Cs2AuI (P4/mmm)

This crystal was derived from Cs2AuCl (P4/mmm) by replacing Cl by I.

VASP relaxed the cell in HSE06, with PBE PAW potentials (I_GW, Cs_sv, Au), a 450 eV cutoff, Gaussian smearing of 0.02 eV, 25% exact exchange screened at 0.2 1/Å, and energies, forces and stresses corrected to twice the k-points along each axis by r2SCAN's change. A copy was also relaxed with r2SCAN (VASP) and the machine-learned potential SevenNet-l3i5.

Computing times, on virtual CPUs of a shared AMD EPYC server
Method | k-points | One run
HSE06 (VASP) | 4×4×2 | 4.5 min on 1 CPU
r2SCAN (VASP) | 7×7×3 | 52 s on 1 CPU
r2SCAN+D3(BJ) (VASP) | 7×7×3 | 68 s on 1 CPU
DD-RSH-CAM (VASP) | 4×4×2 | 3.1 min on 2 CPUs
SevenNet-l3i5 | n/a | under 1 s on 1 CPU
One run is the wall time to compute the 4-atom cell from scratch, at fixed geometry with those k-points, plus any analysis of its bands, orbitals and charges, which differs between methods. One run of DD-RSH-CAM (VASP) leaves out the run for its permittivity. Semilocal runs correct the energies, forces and stresses of HSE06 (VASP) for a coarse k-mesh, and a single run's time leaves them out.

Spin-orbit coupling is left out of the properties listed below, though the crystal holds I. The formation energy's elemental references include the I2 molecule. The HSE06 k-mesh is coarse, which can put its gap about 0.05 eV off.

The crystal is tetragonal (P4/mmm). Its primitive cell in extended XYZ format, in Å:
4
Lattice="4.5223 0 0 0 4.5223 0 0 0 9.0364" pbc="T T T"
I 2.261 2.261 4.518
Cs 0 0 2.19
Cs 0 0 6.846
Au 2.261 2.261 0

Property | HSE06 | r2SCAN | SevenNet-l3i5
Band gap (eV) | 2.61 | 2.59 | n/a
Formation energy (eV/atom) | −0.990 | −1.120 | −0.959
Volume per atom (Å³) | 46.20 | 44.37 | 46.29
Bulk modulus (GPa) | n/a | n/a | 12
Harmonic-mean electron mass (m_e) | n/a | 0.455 | n/a
Harmonic-mean hole mass (m_e) | n/a | 0.56 | n/a

In HSE06 the gap is indirect; the valence edge is mainly Au s; the conduction edge is mainly Au p and Cs s. Local-orbital LDA in the program SIESTA disagrees on the volume per atom, giving 36.18 Å³. WC in the program Quantum ESPRESSO disagrees on the volume per atom, giving 40.88 Å³.

At 0 K, HSE06 finds no imaginary vibration at the zone centre.